Relaxed structures: IrAl

In IrAl, every Al atom was replaced by Ga or Au. Each began in the structure of IrAl, and the atoms and the lattice relaxed within its symmetry.

IrAl (Pm-3m), relaxed in BLYP (SIESTA):
{"group": "Pm-3m", "cell": {"a": 3.062}, "sites": [["Al", "1a", 0, 0, 0], ["Ir", "1b", 0.5, 0.5, 0.5]]}

IrGa (Pm-3m), relaxed in BLYP (SIESTA):
{"group": "Pm-3m", "cell": {"a": 3.122}, "sites": [["Ga", "1a", 0, 0, 0], ["Ir", "1b", 0.5, 0.5, 0.5]]}

IrAu (Pm-3m), unstable to distortion according to a learned potential, relaxed in PBEsol (Quantum ESPRESSO):
{"group": "Pm-3m", "cell": {"a": 3.14}, "sites": [["Au", "1a", 0, 0, 0], ["Ir", "1b", 0.5, 0.5, 0.5]]}

IrAu (Pm-3m), unstable to distortion according to a learned potential, relaxed in PBE (VASP):
{"group": "Pm-3m", "cell": {"a": 3.185}, "sites": [["Au", "1a", 0, 0, 0], ["Ir", "1b", 0.5, 0.5, 0.5]]}

IrAu (Pm-3m), unstable to distortion according to a learned potential, relaxed in r2SCAN (GPAW):
{"group": "Pm-3m", "cell": {"a": 3.174}, "sites": [["Au", "1a", 0, 0, 0], ["Ir", "1b", 0.5, 0.5, 0.5]]}

IrAu (Pm-3m), unstable to distortion according to a learned potential, relaxed in BLYP (SIESTA):
{"group": "Pm-3m", "cell": {"a": 3.259}, "sites": [["Au", "1a", 0, 0, 0], ["Ir", "1b", 0.5, 0.5, 0.5]]}

IrGa (Pm-3m), held on the lattice of IrAl, relaxed in PBEsol (Quantum ESPRESSO):
{"group": "Pm-3m", "cell": {"a": 2.989}, "sites": [["Ga", "1a", 0, 0, 0], ["Ir", "1b", 0.5, 0.5, 0.5]]}

IrGa (Pm-3m), held on the lattice of IrAl, relaxed in BLYP (SIESTA):
{"group": "Pm-3m", "cell": {"a": 3.063}, "sites": [["Ga", "1a", 0, 0, 0], ["Ir", "1b", 0.5, 0.5, 0.5]]}
